Relaxed structures: Li4AuInSn2

In Li4AuInSn2, every Sn atom was replaced by Ge or Pb. Each began in the structure of Li4AuInSn2, and the atoms and the lattice relaxed within its symmetry.

Li4AuInGe2 (R-3m), held on the lattice of Li4AuInSn2, relaxed in PBE (VASP):
{"group": "R-3m", "cell": {"a": 4.697, "c": 23.045}, "sites": [["Au", "3a", 0, 0, 0], ["Ge", "6c", 0, 0, 0.2469], ["In", "3b", 0, 0, 0.5], ["Li", "6c", 0, 0, 0.1175], ["Li", "6c", 0, 0, 0.3692]]}
